Relaxed structures: KHO

In KHO, a fraction x of the K atoms was replaced by Cs. Every composition used one cell of 12 atoms with 4 of these sites, and the atoms and the lattice relaxed.

KHO (P21), relaxed in r2SCAN (our DFT code):
{"group": "P2_1", "cell": {"a": 3.922, "b": 3.966, "c": 5.593, "beta": 110.49}, "sites": [["H", "2a", 0.4659, 0.8651, 0.9318], ["K", "2a", 0.1399, 0.0011, 0.2796], ["O", "2a", 0.3941, 0.0216, 0.7889]]}

KHO (P21), relaxed in LDA (SIESTA):
{"group": "P2_1", "cell": {"a": 3.825, "b": 3.815, "c": 5.237, "beta": 111.4}, "sites": [["H", "2a", 0.4789, 0.3386, 0.9579], ["K", "2a", 0.1385, 0.5158, 0.2769], ["O", "2a", 0.4054, 0.5334, 0.8114]]}

CsKH2O2 (P1), relaxed in LDA (SIESTA) (doubtful: it relaxed to a cell whose proportions differ from the given one's by over 8%):
12
Lattice="-1.9636 -5.4948 0.0339 -3.93 0.0162 -3.9506 3.9296 0.0181 -3.9506" pbc="T T T"
Cs -1.965 -3.794 -5.827
O -1.965 -0.968 -5.795
H -3.928 -5.365 -4.576
H 0.001 -5.364 -4.576
K -3.929 -1.261 -3.894
K 0 -1.26 -3.894
O -3.929 -4.708 -3.776
O 0.001 -4.707 -3.776
H -1.965 -0.276 -2.596
H 1.965 -0.275 -2.596
Cs -1.964 -3.811 -1.877
O -1.965 -0.985 -1.844

CsHO (started in Cmc21), relaxed in LDA (SIESTA):
{"group": "P2_1", "cell": {"a": 4.187, "b": 4.218, "c": 5.731, "beta": 111.4}, "sites": [["Cs", "2a", 0.1406, 0.0098, 0.2813], ["H", "2a", 0.4796, 0.8416, 0.9591], ["O", "2a", 0.4216, 0.0364, 0.8431]]}
